Tetragonal CuIn2BiSe2 from first principles

CuIn2BiSe2 was built from CuIn2AsSe2 (I-4m2) by replacing As by Bi.

How was it computed?
r2SCAN: meta-GGA DFT (our DFT code), gave the structure
PBEsol: plane-wave DFT (our DFT code), relaxed for itself
MACE-MPA-0: machine-learned potential, relaxed for itself
LDA: plane-wave DFT (GPAW), relaxed for itself

Computing times, on virtual CPUs of a shared AMD EPYC server
Method | k-points | One run
r2SCAN (our DFT code) | 6×6×6 | 90 s on 1 CPU
r2SCAN (VASP) | 6×6×6 | not given
PBEsol (our DFT code) | 6×6×6 | 40 s on 1 CPU
LDA (GPAW) | 6×6×6 | not given
r2SCAN+SOC (our DFT code) | 6×6×6 | 2.3 min on 2 CPUs
HSE06 (VASP) | 4×4×4 | not given
MACE-MPA-0 | n/a | under 1 s on 1 CPU
One run is the wall time to compute the 6-atom cell from scratch, at fixed geometry with those k-points, plus any analysis of its bands, orbitals and charges, which differs between methods. Semilocal runs correct the energies, forces and stresses of HSE06 (VASP) for a coarse k-mesh, and a single run's time leaves them out.

Where are the atoms?
The crystal is tetragonal, I-4m2 (No. 119), with a = 4.401 Å, c = 17.877 Å. Its sites are Cu 2a (0, 0, 0); Bi 2c (0, 1/2, 1/4); Se 4f (1/2, 0, 0.0633); In 4e (0, 0, 0.3513). Cu has 4 Se at 2.47 Å.

What does the calculation predict?
Formation energy (eV/atom): r2SCAN gives −0.322, PBEsol gives −0.177, MACE-MPA-0 gives −0.260, LDA gives −0.187
Volume per atom (Å³): r2SCAN gives 28.85, PBEsol gives 28.26, MACE-MPA-0 gives 29.67, LDA gives 27.21
Bulk modulus (GPa): r2SCAN gives 49, PBEsol gives 50, MACE-MPA-0 gives 45
Shear modulus (GPa): r2SCAN gives 18, PBEsol gives 15, MACE-MPA-0 gives 15
Debye temperature from elasticity (K): r2SCAN gives 183, PBEsol gives 166, MACE-MPA-0 gives 167
Highest TO phonon at Γ (cm⁻¹): PBEsol gives 192, MACE-MPA-0 gives 181

It has no band gap in r2SCAN. It has none in HSE06 either. The hybrid PBEsol0 in our DFT code has no result, as its electronic state failed the program's own checks.

What is known of its stability?
At 0 K, PBEsol finds no imaginary vibration at the zone centre.